Relaxed structures: PtAuBi2

In PtAuBi2, every Bi atom was replaced by As, Sb or Pb. Each began in the structure of PtAuBi2, and the atoms and the lattice relaxed within its symmetry.

PtAuBi2 (P-3m1), relaxed in PBEsol (VASP):
{"group": "P-3m1", "cell": {"a": 4.47, "c": 5.529}, "sites": [["Au", "1b", 0, 0, 0.5], ["Bi", "2d", "1/3", "2/3", 0.2229], ["Pt", "1a", 0, 0, 0]]}

PtAuBi2 (P-3m1), relaxed in WC (GPAW):
{"group": "P-3m1", "cell": {"a": 4.466, "c": 5.573}, "sites": [["Au", "1b", 0, 0, 0.5], ["Bi", "2d", "1/3", "2/3", 0.2229], ["Pt", "1a", 0, 0, 0]]}

PtAuBi2 (P-3m1), relaxed in rMS-RPBEl (VASP):
{"group": "P-3m1", "cell": {"a": 4.495, "c": 5.535}, "sites": [["Au", "1b", 0, 0, 0.5], ["Bi", "2d", "1/3", "2/3", 0.2208], ["Pt", "1a", 0, 0, 0]]}

PtAuBi2 (P-3m1), relaxed in MS2 (VASP):
{"group": "P-3m1", "cell": {"a": 4.457, "c": 5.51}, "sites": [["Au", "1b", 0, 0, 0.5], ["Bi", "2d", "1/3", "2/3", 0.2228], ["Pt", "1a", 0, 0, 0]]}

PtAuBi2 (P-3m1), relaxed in HSE06 (VASP):
{"group": "P-3m1", "cell": {"a": 4.473, "c": 5.622}, "sites": [["Au", "1b", 0, 0, 0.5], ["Bi", "2d", "1/3", "2/3", 0.2176], ["Pt", "1a", 0, 0, 0]]}

PtAuBi2 (P-3m1), relaxed in LDA (SIESTA):
{"group": "P-3m1", "cell": {"a": 4.477, "c": 5.474}, "sites": [["Au", "1b", 0, 0, 0.5], ["Bi", "2d", "1/3", "2/3", 0.224], ["Pt", "1a", 0, 0, 0]]}

PtAuAs2 (P-3m1), unstable to distortion according to a learned potential, relaxed in PBEsol (VASP):
{"group": "P-3m1", "cell": {"a": 3.994, "c": 5.463}, "sites": [["As", "2d", "1/3", "2/3", 0.2107], ["Au", "1b", 0, 0, 0.5], ["Pt", "1a", 0, 0, 0]]}

PtAuAs2 (P-3m1), unstable to distortion according to a learned potential, relaxed in WC (GPAW):
{"group": "P-3m1", "cell": {"a": 4.001, "c": 5.507}, "sites": [["As", "2d", "1/3", "2/3", 0.2104], ["Au", "1b", 0, 0, 0.5], ["Pt", "1a", 0, 0, 0]]}

PtAuAs2 (P-3m1), unstable to distortion according to a learned potential, relaxed in rMS-RPBEl (VASP):
{"group": "P-3m1", "cell": {"a": 4.017, "c": 5.449}, "sites": [["As", "2d", "1/3", "2/3", 0.207], ["Au", "1b", 0, 0, 0.5], ["Pt", "1a", 0, 0, 0]]}

PtAuAs2 (P-3m1), unstable to distortion according to a learned potential, relaxed in MS2 (VASP):
{"group": "P-3m1", "cell": {"a": 3.985, "c": 5.446}, "sites": [["As", "2d", "1/3", "2/3", 0.2104], ["Au", "1b", 0, 0, 0.5], ["Pt", "1a", 0, 0, 0]]}

PtAuAs2 (P-3m1), unstable to distortion according to a learned potential, relaxed in HSE06 (VASP):
{"group": "P-3m1", "cell": {"a": 3.979, "c": 5.562}, "sites": [["As", "2d", "1/3", "2/3", 0.2054], ["Au", "1b", 0, 0, 0.5], ["Pt", "1a", 0, 0, 0]]}

PtAuAs2 (P-3m1), unstable to distortion according to a learned potential, relaxed in LDA (SIESTA):
{"group": "P-3m1", "cell": {"a": 3.983, "c": 5.459}, "sites": [["As", "2d", "1/3", "2/3", 0.2124], ["Au", "1b", 0, 0, 0.5], ["Pt", "1a", 0, 0, 0]]}

PtAuSb2 (P-3m1), relaxed in PBEsol (VASP):
{"group": "P-3m1", "cell": {"a": 4.287, "c": 5.523}, "sites": [["Au", "1b", 0, 0, 0.5], ["Pt", "1a", 0, 0, 0], ["Sb", "2d", "1/3", "2/3", 0.2204]]}

PtAuSb2 (P-3m1), relaxed in WC (GPAW):
{"group": "P-3m1", "cell": {"a": 4.287, "c": 5.564}, "sites": [["Au", "1b", 0, 0, 0.5], ["Pt", "1a", 0, 0, 0], ["Sb", "2d", "1/3", "2/3", 0.2197]]}

PtAuSb2 (P-3m1), relaxed in rMS-RPBEl (VASP):
{"group": "P-3m1", "cell": {"a": 4.301, "c": 5.526}, "sites": [["Au", "1b", 0, 0, 0.5], ["Pt", "1a", 0, 0, 0], ["Sb", "2d", "1/3", "2/3", 0.2191]]}

PtAuSb2 (P-3m1), relaxed in MS2 (VASP):
{"group": "P-3m1", "cell": {"a": 4.272, "c": 5.508}, "sites": [["Au", "1b", 0, 0, 0.5], ["Pt", "1a", 0, 0, 0], ["Sb", "2d", "1/3", "2/3", 0.2203]]}

PtAuSb2 (P-3m1), relaxed in HSE06 (VASP):
{"group": "P-3m1", "cell": {"a": 4.287, "c": 5.596}, "sites": [["Au", "1b", 0, 0, 0.5], ["Pt", "1a", 0, 0, 0], ["Sb", "2d", "1/3", "2/3", 0.2135]]}

PtAuSb2 (P-3m1), relaxed in LDA (SIESTA):
{"group": "P-3m1", "cell": {"a": 4.296, "c": 5.484}, "sites": [["Au", "1b", 0, 0, 0.5], ["Pt", "1a", 0, 0, 0], ["Sb", "2d", "1/3", "2/3", 0.2207]]}

PtAuPb2 (P-3m1), relaxed in PBEsol (VASP):
{"group": "P-3m1", "cell": {"a": 4.452, "c": 5.454}, "sites": [["Au", "1b", 0, 0, 0.5], ["Pb", "2d", "1/3", "2/3", 0.2305], ["Pt", "1a", 0, 0, 0]]}

PtAuPb2 (P-3m1), relaxed in WC (GPAW):
{"group": "P-3m1", "cell": {"a": 4.444, "c": 5.494}, "sites": [["Au", "1b", 0, 0, 0.5], ["Pb", "2d", "1/3", "2/3", 0.2305], ["Pt", "1a", 0, 0, 0]]}

PtAuPb2 (P-3m1), relaxed in rMS-RPBEl (VASP):
{"group": "P-3m1", "cell": {"a": 4.487, "c": 5.455}, "sites": [["Au", "1b", 0, 0, 0.5], ["Pb", "2d", "1/3", "2/3", 0.2287], ["Pt", "1a", 0, 0, 0]]}

PtAuPb2 (P-3m1), relaxed in MS2 (VASP):
{"group": "P-3m1", "cell": {"a": 4.421, "c": 5.439}, "sites": [["Au", "1b", 0, 0, 0.5], ["Pb", "2d", "1/3", "2/3", 0.2304], ["Pt", "1a", 0, 0, 0]]}

PtAuPb2 (P-3m1), relaxed in HSE06 (VASP):
{"group": "P-3m1", "cell": {"a": 4.473, "c": 5.492}, "sites": [["Au", "1b", 0, 0, 0.5], ["Pb", "2d", "1/3", "2/3", 0.2253], ["Pt", "1a", 0, 0, 0]]}

PtAuPb2 (P-3m1), relaxed in LDA (SIESTA):
{"group": "P-3m1", "cell": {"a": 4.443, "c": 5.4}, "sites": [["Au", "1b", 0, 0, 0.5], ["Pb", "2d", "1/3", "2/3", 0.231], ["Pt", "1a", 0, 0, 0]]}

PtAuSb2 (P-3m1), held on the lattice of PtAuBi2, relaxed in r2SCAN (VASP):
{"group": "P-3m1", "cell": {"a": 4.497, "c": 5.605}, "sites": [["Au", "1b", 0, 0, 0.5], ["Pt", "1a", 0, 0, 0], ["Sb", "2d", "1/3", "2/3", 0.2055]]}

PtAuSb2 (P-3m1), held on the lattice of PtAuBi2, relaxed in PBEsol (VASP):
{"group": "P-3m1", "cell": {"a": 4.47, "c": 5.529}, "sites": [["Au", "1b", 0, 0, 0.5], ["Pt", "1a", 0, 0, 0], ["Sb", "2d", "1/3", "2/3", 0.2101]]}

PtAuSb2 (P-3m1), held on the lattice of PtAuBi2, relaxed in WC (GPAW):
{"group": "P-3m1", "cell": {"a": 4.465, "c": 5.573}, "sites": [["Au", "1b", 0, 0, 0.5], ["Pt", "1a", 0, 0, 0], ["Sb", "2d", "1/3", "2/3", 0.2099]]}

PtAuSb2 (P-3m1), held on the lattice of PtAuBi2, relaxed in rMS-RPBEl (VASP):
{"group": "P-3m1", "cell": {"a": 4.494, "c": 5.535}, "sites": [["Au", "1b", 0, 0, 0.5], ["Pt", "1a", 0, 0, 0], ["Sb", "2d", "1/3", "2/3", 0.2079]]}

PtAuSb2 (P-3m1), held on the lattice of PtAuBi2, relaxed in MS2 (VASP):
{"group": "P-3m1", "cell": {"a": 4.457, "c": 5.509}, "sites": [["Au", "1b", 0, 0, 0.5], ["Pt", "1a", 0, 0, 0], ["Sb", "2d", "1/3", "2/3", 0.2105]]}

PtAuSb2 (P-3m1), held on the lattice of PtAuBi2, relaxed in HSE06 (VASP):
{"group": "P-3m1", "cell": {"a": 4.472, "c": 5.624}, "sites": [["Au", "1b", 0, 0, 0.5], ["Pt", "1a", 0, 0, 0], ["Sb", "2d", "1/3", "2/3", 0.2019]]}

PtAuSb2 (P-3m1), held on the lattice of PtAuBi2, relaxed in LDA (SIESTA):
{"group": "P-3m1", "cell": {"a": 4.476, "c": 5.472}, "sites": [["Au", "1b", 0, 0, 0.5], ["Pt", "1a", 0, 0, 0], ["Sb", "2d", "1/3", "2/3", 0.2121]]}
